Relaxed structures: In2AlAs3

In In2AlAs3, one In atom in 12 (site 1 of 4) was replaced by Zn, Ga or Ge. All runs used one cell of 36 atoms, in which the atoms and the lattice relaxed.

In2AlAs3 (P1), relaxed in r2SCAN:
36
Lattice="-1.9374 -4.2106 8.2044 -7.256 -2.1056 -8.2024 9.1942 -6.3175 -0.0028" pbc="T T T"
As -1.544 -6.317 -6.939
As -4.964 -4.211 -5.387
In -3.447 -6.317 -5.103
In -3.447 -2.106 -5.103
As 1.097 -8.423 -4.057
Al 2.428 -6.317 -3.721
Al -6.766 -4.211 -3.718
As -2.487 -6.317 -2.665
As -2.487 -2.106 -2.665
In -0.958 -8.423 -2.4
In -0.958 -4.212 -2.4
As 3.51 -6.317 -1.46
As -5.684 -4.211 -1.457
Al 4.834 -8.423 -1.068
Al -4.36 -6.316 -1.066
As 0.028 -8.423 0.002
As -9.166 -6.317 0.004
As 0.028 -4.212 0.002
In 1.528 -10.528 0.307
In 1.528 -6.317 0.308
In 1.528 -2.106 0.308
As 5.712 -8.423 1.263
As -3.482 -6.317 1.266
In -1.947 -8.422 1.72
In 7.247 -6.317 1.718
In -1.947 -4.211 1.72
As 2.292 -10.528 2.815
As 2.292 -6.317 2.815
In 3.809 -8.422 3.099
As -0.841 -8.422 4.148
As -0.841 -4.211 4.148
Al 0.49 -6.316 4.484
As 4.769 -8.423 5.537
In -2.896 -4.211 5.805
As 1.572 -6.316 6.745
Al 2.897 -8.422 7.136

In2AlAs3 (P1), relaxed in PBEsol:
36
Lattice="-1.9293 -4.2007 8.1792 -7.2361 -2.1004 -8.1795 9.1671 -6.3035 -0.0006" pbc="T T T"
As -1.538 -6.303 -6.913
As -4.948 -4.201 -5.375
In -3.438 -6.302 -5.087
In -3.438 -2.1 -5.087
As 1.09 -8.403 -4.048
Al 2.415 -6.302 -3.708
Al -6.751 -4.2 -3.708
As -2.476 -6.303 -2.659
As -2.477 -2.101 -2.659
In -0.955 -8.404 -2.394
In -0.955 -4.202 -2.394
As 3.499 -6.303 -1.454
As -5.667 -4.201 -1.454
Al 4.819 -8.403 -1.062
Al -4.347 -6.301 -1.061
As 0.029 -8.404 0.002
As -9.137 -6.302 0.002
As 0.029 -4.202 0.002
In 1.525 -10.504 0.305
In 1.525 -6.303 0.305
In 1.524 -2.101 0.306
As 5.699 -8.404 1.266
As -3.468 -6.302 1.266
In -1.941 -8.402 1.714
In 7.225 -6.303 1.714
In -1.941 -4.201 1.714
As 2.289 -10.504 2.804
As 2.288 -6.303 2.804
In 3.799 -8.403 3.092
As -0.84 -8.403 4.132
As -0.841 -4.201 4.132
Al 0.486 -6.302 4.471
As 4.76 -8.404 5.52
In -2.885 -4.201 5.786
As 1.569 -6.302 6.726
Al 2.889 -8.402 7.118

In2AlAs3 (P1), relaxed in HSE06:
36
Lattice="-1.9386 -4.2129 8.2084 -7.2541 -2.1085 -8.2057 9.1912 -6.3192 -0.004" pbc="T T T"
As -1.542 -6.321 -6.939
As -4.96 -4.215 -5.392
In -3.447 -6.321 -5.106
In -3.447 -2.108 -5.105
As 1.092 -8.427 -4.061
Al 2.427 -6.32 -3.723
Al -6.764 -4.215 -3.72
As -2.486 -6.321 -2.669
As -2.485 -2.108 -2.669
In -0.959 -8.428 -2.401
In -0.959 -4.214 -2.401
As 3.505 -6.32 -1.458
As -5.687 -4.214 -1.454
Al 4.833 -8.426 -1.069
Al -4.359 -6.321 -1.065
As 0.026 -8.428 0
As -9.165 -6.322 0.004
As 0.027 -4.214 0.001
In 1.524 -10.534 0.308
In 1.524 -6.321 0.308
In 1.525 -2.107 0.309
As 5.712 -8.426 1.267
As -3.48 -6.32 1.27
In -1.947 -8.427 1.719
In 7.245 -6.319 1.716
In -1.947 -4.213 1.719
As 2.293 -10.533 2.813
As 2.293 -6.32 2.813
In 3.806 -8.426 3.1
As -0.846 -8.427 4.148
As -0.845 -4.213 4.149
Al 0.489 -6.32 4.486
As 4.768 -8.426 5.536
In -2.897 -4.213 5.808
As 1.567 -6.319 6.751
Al 2.895 -8.426 7.14

In2AlAs3 (P1), relaxed in r2SCANh:
36
Lattice="-1.9333 -4.2013 8.1862 -7.2354 -2.1016 -8.1833 9.1682 -6.3021 -0.0037" pbc="T T T"
As -1.538 -6.303 -6.921
As -4.948 -4.202 -5.376
In -3.437 -6.303 -5.091
In -3.436 -2.101 -5.091
As 1.091 -8.403 -4.049
Al 2.421 -6.302 -3.713
Al -6.747 -4.202 -3.71
As -2.48 -6.303 -2.66
As -2.479 -2.101 -2.66
In -0.956 -8.404 -2.395
In -0.956 -4.202 -2.395
As 3.497 -6.302 -1.455
As -5.672 -4.202 -1.451
Al 4.82 -8.403 -1.065
Al -4.348 -6.302 -1.062
As 0.027 -8.404 0.001
As -9.142 -6.303 0.004
As 0.027 -4.202 0.001
In 1.522 -10.504 0.308
In 1.522 -6.303 0.308
In 1.522 -2.101 0.308
As 5.697 -8.403 1.262
As -3.471 -6.302 1.266
In -1.942 -8.403 1.715
In 7.227 -6.302 1.712
In -1.942 -4.201 1.716
As 2.287 -10.504 2.807
As 2.287 -6.302 2.807
In 3.799 -8.403 3.092
As -0.842 -8.403 4.137
As -0.842 -4.201 4.138
Al 0.488 -6.302 4.473
As 4.756 -8.403 5.523
In -2.889 -4.202 5.792
As 1.564 -6.302 6.732
Al 2.887 -8.402 7.121

Zn substituting for In (site 1 of 4) in In2AlAs3 (P1), 1 in 12, relaxed in r2SCAN:
36
Lattice="-1.9406 -4.2017 8.1898 -7.2156 -2.0834 -8.1663 9.1448 -6.2685 0.0003" pbc="T T T"
As -1.527 -6.267 -6.907
As -4.943 -4.175 -5.339
In -3.418 -6.277 -5.075
In -3.444 -2.044 -5.092
As 1.084 -8.361 -4.028
Al 2.444 -6.276 -3.733
Al -6.727 -4.183 -3.637
As -2.49 -6.281 -2.627
As -2.489 -2.073 -2.646
In -0.962 -4.176 -2.398
In -0.942 -8.374 -2.339
As 3.482 -6.277 -1.457
As -5.754 -4.184 -1.349
Al 4.774 -8.396 -1.05
Al -4.38 -6.246 -1.035
As 0.102 -8.506 0.03
As 0.019 -4.178 0.007
As 0.103 -12.414 0.054
Zn 1.553 -10.457 0.311
In 1.487 -6.319 0.292
In 1.496 -2.044 0.32
As 5.681 -8.353 1.267
As -3.468 -6.294 1.278
In -1.898 -8.381 1.701
In 7.256 -6.273 1.694
In -1.946 -4.189 1.735
As 2.203 -10.468 2.683
As 2.263 -6.285 2.802
In 3.758 -8.413 3.077
As -0.848 -8.382 4.145
As -0.852 -4.189 4.155
Al 0.474 -6.285 4.488
As 4.72 -8.378 5.519
In -2.874 -4.191 5.853
As 1.54 -6.283 6.747
Al 2.859 -8.383 7.13

Zn substituting for In (site 1 of 4) in In2AlAs3 (P1), 1 in 12, relaxed in PBEsol:
36
Lattice="-1.9341 -4.1918 8.1661 -7.1925 -2.0771 -8.1422 9.1149 -6.252 0.0014" pbc="T T T"
As -1.519 -6.25 -6.879
As -4.924 -4.163 -5.326
In -3.407 -6.261 -5.058
In -3.433 -2.035 -5.074
As 1.076 -8.339 -4.018
Al 2.435 -6.26 -3.721
Al -6.709 -4.171 -3.627
As -2.479 -6.266 -2.619
As -2.478 -2.066 -2.639
In -0.959 -4.165 -2.393
In -0.938 -8.352 -2.33
As 3.47 -6.261 -1.45
As -5.742 -4.173 -1.34
Al 4.757 -8.376 -1.043
Al -4.366 -6.228 -1.029
As 0.106 -8.493 0.033
As 0.018 -4.166 0.007
As 0.109 -12.372 0.058
Zn 1.552 -10.429 0.308
In 1.478 -6.304 0.288
In 1.489 -2.037 0.318
As 5.663 -8.33 1.27
As -3.455 -6.279 1.281
In -1.891 -8.358 1.695
In 7.233 -6.257 1.688
In -1.942 -4.179 1.729
As 2.194 -10.441 2.664
As 2.256 -6.27 2.789
In 3.745 -8.393 3.072
As -0.849 -8.363 4.13
As -0.854 -4.178 4.14
Al 0.469 -6.269 4.476
As 4.709 -8.357 5.503
In -2.863 -4.181 5.838
As 1.534 -6.267 6.73
Al 2.849 -8.362 7.114

Zn substituting for In (site 1 of 4) in In2AlAs3 (P1), 1 in 12, relaxed in HSE06:
36
Lattice="-1.9477 -4.1912 8.1737 -7.2174 -2.1006 -8.1558 9.1612 -6.2861 -0.0209" pbc="T T T"
As -1.517 -6.292 -6.905
As -4.939 -4.192 -5.343
In -3.417 -6.294 -5.083
In -3.447 -2.057 -5.091
As 1.093 -8.386 -4.04
Al 2.45 -6.293 -3.743
Al -6.73 -4.192 -3.646
As -2.48 -6.3 -2.636
As -2.485 -2.084 -2.646
In -0.935 -8.395 -2.356
In -0.96 -4.19 -2.404
As 3.491 -6.294 -1.464
As -5.748 -4.194 -1.36
Al 4.788 -8.417 -1.075
Al -4.376 -6.257 -1.051
As 0.105 -12.454 0.033
As 0.102 -8.514 0.021
As 0.022 -4.19 0.004
Zn 1.559 -10.481 0.277
In 1.491 -6.332 0.277
In 1.497 -2.055 0.305
As 5.691 -8.371 1.249
As -3.471 -6.299 1.271
In -1.903 -8.386 1.679
In 7.261 -6.286 1.67
In -1.952 -4.191 1.72
As 2.216 -10.48 2.67
As 2.274 -6.291 2.787
In 3.764 -8.422 3.055
As -0.852 -8.386 4.126
As -0.856 -4.186 4.142
Al 0.473 -6.285 4.467
As 4.735 -8.387 5.498
In -2.882 -4.19 5.836
As 1.542 -6.282 6.727
Al 2.863 -8.385 7.101

Ga substituting for In (site 1 of 4) in In2AlAs3 (P1), 1 in 12, relaxed in r2SCAN:
36
Lattice="-1.9274 -4.1931 8.1676 -7.2289 -2.0974 -8.1683 9.157 -6.2916 -0.0006" pbc="T T T"
As -1.541 -6.292 -6.914
As -4.946 -4.195 -5.318
In -3.425 -6.298 -5.067
In -3.437 -2.079 -5.098
As 1.086 -8.385 -4.037
Al 2.428 -6.292 -3.751
Al -6.759 -4.194 -3.659
As -2.486 -6.295 -2.623
As -2.497 -2.086 -2.649
In -0.954 -8.407 -2.372
In -0.964 -4.186 -2.397
As 3.497 -6.291 -1.486
As -5.767 -4.194 -1.347
Al 4.786 -8.398 -1.052
Al -4.373 -6.28 -1.039
As 0.113 -12.474 0.02
As 0.109 -8.502 0.005
As 0.035 -4.188 -0.003
Ga 1.511 -10.486 0.313
In 1.519 -6.316 0.282
In 1.523 -2.072 0.339
As 5.716 -8.371 1.247
As -3.443 -6.308 1.26
In -1.901 -8.41 1.692
In 7.252 -6.269 1.698
In -1.936 -4.194 1.711
As 2.25 -10.486 2.665
As 2.28 -6.289 2.79
In 3.785 -8.399 3.046
As -0.835 -8.388 4.125
As -0.845 -4.196 4.135
Al 0.488 -6.29 4.465
As 4.735 -8.398 5.489
In -2.876 -4.185 5.812
As 1.559 -6.29 6.724
Al 2.881 -8.388 7.098

Ga substituting for In (site 1 of 4) in In2AlAs3 (P1), 1 in 12, relaxed in PBEsol:
36
Lattice="-1.9204 -4.1837 8.1449 -7.2088 -2.0925 -8.1469 9.1307 -6.2783 0.0006" pbc="T T T"
As -1.535 -6.278 -6.889
As -4.929 -4.185 -5.306
In -3.415 -6.284 -5.051
In -3.427 -2.073 -5.084
As 1.079 -8.367 -4.029
Al 2.418 -6.278 -3.74
Al -6.744 -4.184 -3.649
As -2.474 -6.281 -2.617
As -2.487 -2.08 -2.643
In -0.952 -8.389 -2.366
In -0.96 -4.176 -2.392
As 3.488 -6.278 -1.481
As -5.751 -4.184 -1.344
Al 4.771 -8.382 -1.047
Al -4.361 -6.265 -1.036
As 0.113 -12.449 0.02
As 0.108 -8.482 0.005
As 0.035 -4.178 -0.003
Ga 1.508 -10.463 0.31
In 1.515 -6.301 0.277
In 1.52 -2.068 0.338
As 5.703 -8.353 1.249
As -3.43 -6.295 1.26
In -1.895 -8.391 1.687
In 7.231 -6.255 1.694
In -1.931 -4.185 1.705
As 2.247 -10.463 2.657
As 2.275 -6.275 2.778
In 3.775 -8.381 3.039
As -0.835 -8.37 4.11
As -0.846 -4.187 4.12
Al 0.483 -6.276 4.452
As 4.725 -8.381 5.473
In -2.865 -4.176 5.795
As 1.556 -6.276 6.707
Al 2.874 -8.369 7.082

Ga substituting for In (site 1 of 4) in In2AlAs3 (P1), 1 in 12, relaxed in HSE06:
36
Lattice="-1.9291 -4.196 8.1731 -7.2275 -2.1006 -8.1728 9.155 -6.2943 -0.0021" pbc="T T T"
As -1.539 -6.296 -6.914
As -4.943 -4.198 -5.326
In -3.426 -6.302 -5.071
In -3.437 -2.082 -5.1
As 1.082 -8.391 -4.042
Al 2.427 -6.296 -3.753
Al -6.757 -4.198 -3.663
As -2.494 -2.088 -2.653
As -2.484 -6.299 -2.628
In -0.955 -8.412 -2.374
In -0.964 -4.19 -2.397
As 3.493 -6.295 -1.483
As -5.765 -4.198 -1.349
Al 4.786 -8.403 -1.053
Al -4.372 -6.286 -1.04
As 0.106 -12.488 0.018
As 0.104 -8.503 0.005
As 0.034 -4.192 -0.003
Ga 1.507 -10.493 0.312
In 1.516 -6.319 0.283
In 1.52 -2.074 0.337
As 5.714 -8.377 1.251
As -3.444 -6.312 1.264
In -1.904 -8.415 1.693
In 7.249 -6.273 1.697
In -1.936 -4.197 1.71
As 2.251 -10.492 2.67
As 2.281 -6.293 2.79
In 3.783 -8.404 3.05
As -0.841 -8.394 4.126
As -0.849 -4.199 4.136
Al 0.486 -6.294 4.467
As 4.735 -8.402 5.491
In -2.877 -4.188 5.814
As 1.555 -6.294 6.731
Al 2.88 -8.393 7.104

Ga substituting for In (site 1 of 4) in In2AlAs3 (P1), 1 in 12, relaxed in r2SCANh:
36
Lattice="-1.9233 -4.184 8.1498 -7.2088 -2.0935 -8.1497 9.1316 -6.2766 -0.0014" pbc="T T T"
As -1.535 -6.278 -6.896
As -4.93 -4.186 -5.308
In -3.415 -6.284 -5.056
In -3.426 -2.075 -5.087
As 1.08 -8.366 -4.03
Al 2.421 -6.278 -3.743
Al -6.741 -4.185 -3.651
As -2.478 -6.281 -2.619
As -2.489 -2.081 -2.644
In -0.953 -8.388 -2.367
In -0.961 -4.177 -2.392
As 3.485 -6.277 -1.481
As -5.753 -4.185 -1.343
Al 4.772 -8.379 -1.049
Al -4.361 -6.267 -1.036
As 0.11 -12.448 0.019
As 0.107 -8.482 0.005
As 0.034 -4.179 -0.003
Ga 1.504 -10.463 0.312
In 1.513 -6.301 0.282
In 1.517 -2.067 0.338
As 5.701 -8.352 1.246
As -3.433 -6.294 1.259
In -1.897 -8.391 1.688
In 7.232 -6.255 1.693
In -1.93 -4.185 1.707
As 2.245 -10.462 2.659
As 2.275 -6.275 2.782
In 3.775 -8.38 3.039
As -0.837 -8.37 4.115
As -0.846 -4.187 4.125
Al 0.485 -6.276 4.454
As 4.722 -8.378 5.475
In -2.869 -4.176 5.798
As 1.551 -6.276 6.711
Al 2.872 -8.369 7.084

Ge substituting for In (site 1 of 4) in In2AlAs3 (P1), 1 in 12, relaxed in r2SCAN:
36
Lattice="-1.9545 -4.1975 8.2007 -7.2327 -2.0905 -8.1736 9.2011 -6.3082 -0.0257" pbc="T T T"
As -1.532 -6.299 -6.931
As -4.936 -4.195 -5.337
In -3.416 -6.302 -5.072
In -3.43 -2.078 -5.103
As 1.111 -8.406 -4.049
Al 2.424 -6.299 -3.743
Al -6.753 -4.193 -3.685
As -2.478 -2.071 -2.65
As -2.462 -6.304 -2.629
In -0.939 -8.426 -2.384
In -0.954 -4.183 -2.393
As 3.513 -6.309 -1.488
As -5.709 -4.197 -1.409
Al 4.841 -8.403 -1.084
Al -4.354 -6.292 -1.05
As 0.098 -12.51 0.039
As 0.081 -8.497 0.03
As 0.04 -4.192 0.006
Ge 1.534 -10.497 0.317
In 1.537 -6.318 0.293
In 1.551 -2.079 0.324
As 5.731 -8.4 1.237
As -3.47 -6.294 1.272
In -1.941 -8.408 1.723
In 7.257 -6.287 1.698
In -1.939 -4.194 1.721
As 2.243 -10.505 2.73
As 2.281 -6.3 2.807
In 3.796 -8.407 3.042
As -0.854 -8.396 4.149
As -0.848 -4.199 4.151
Al 0.482 -6.3 4.478
As 4.735 -8.416 5.495
In -2.886 -4.167 5.825
As 1.558 -6.3 6.734
Al 2.876 -8.406 7.112

Ge substituting for In (site 1 of 4) in In2AlAs3 (P1), 1 in 12, relaxed in PBEsol:
36
Lattice="-1.9434 -4.1891 8.1749 -7.2131 -2.0821 -8.1508 9.1773 -6.3014 -0.0219" pbc="T T T"
As -1.526 -6.285 -6.907
As -4.919 -4.185 -5.311
In -3.403 -6.289 -5.053
In -3.416 -2.073 -5.089
As 1.106 -8.391 -4.038
Al 2.415 -6.288 -3.738
Al -6.744 -4.182 -3.67
As -2.452 -6.287 -2.619
As -2.471 -2.067 -2.642
In -0.936 -8.408 -2.378
In -0.948 -4.171 -2.386
As 3.508 -6.3 -1.489
As -5.71 -4.188 -1.387
Al 4.826 -8.389 -1.073
Al -4.343 -6.28 -1.041
As 0.11 -12.491 0.038
As 0.089 -8.48 0.027
As 0.044 -4.185 0.006
Ge 1.534 -10.478 0.314
In 1.54 -6.304 0.287
In 1.553 -2.079 0.331
As 5.73 -8.385 1.238
As -3.448 -6.284 1.271
In -1.927 -8.394 1.716
In 7.242 -6.272 1.695
In -1.929 -4.185 1.714
As 2.252 -10.487 2.712
As 2.28 -6.289 2.794
In 3.795 -8.388 3.028
As -0.848 -8.381 4.133
As -0.847 -4.195 4.136
Al 0.481 -6.289 4.464
As 4.729 -8.404 5.475
In -2.875 -4.157 5.806
As 1.558 -6.292 6.715
Al 2.874 -8.392 7.091

Ge substituting for In (site 1 of 4) in In2AlAs3 (P1), 1 in 12, relaxed in HSE06:
36
Lattice="-1.9512 -4.2006 8.2119 -7.2325 -2.0914 -8.1873 9.1969 -6.3112 -0.0222" pbc="T T T"
As -1.528 -6.3 -6.935
As -4.936 -4.198 -5.351
In -3.42 -6.305 -5.081
In -3.426 -2.085 -5.112
As 1.107 -8.409 -4.054
Al 2.428 -6.301 -3.746
Al -6.752 -4.195 -3.691
As -2.484 -2.075 -2.657
As -2.472 -6.302 -2.636
In -0.945 -8.425 -2.392
In -0.957 -4.186 -2.397
As 3.512 -6.312 -1.484
As -5.726 -4.2 -1.395
Al 4.836 -8.407 -1.075
Al -4.356 -6.297 -1.044
As 0.097 -12.515 0.032
As 0.08 -8.497 0.019
As 0.039 -4.195 0.002
Ge 1.527 -10.501 0.317
In 1.535 -6.321 0.294
In 1.547 -2.081 0.324
As 5.735 -8.403 1.247
As -3.46 -6.3 1.277
In -1.931 -8.415 1.726
In 7.26 -6.288 1.704
In -1.933 -4.195 1.722
As 2.249 -10.514 2.724
As 2.283 -6.306 2.807
In 3.796 -8.412 3.049
As -0.854 -8.402 4.156
As -0.849 -4.203 4.156
Al 0.487 -6.304 4.486
As 4.737 -8.42 5.503
In -2.889 -4.173 5.828
As 1.558 -6.307 6.748
Al 2.882 -8.411 7.128
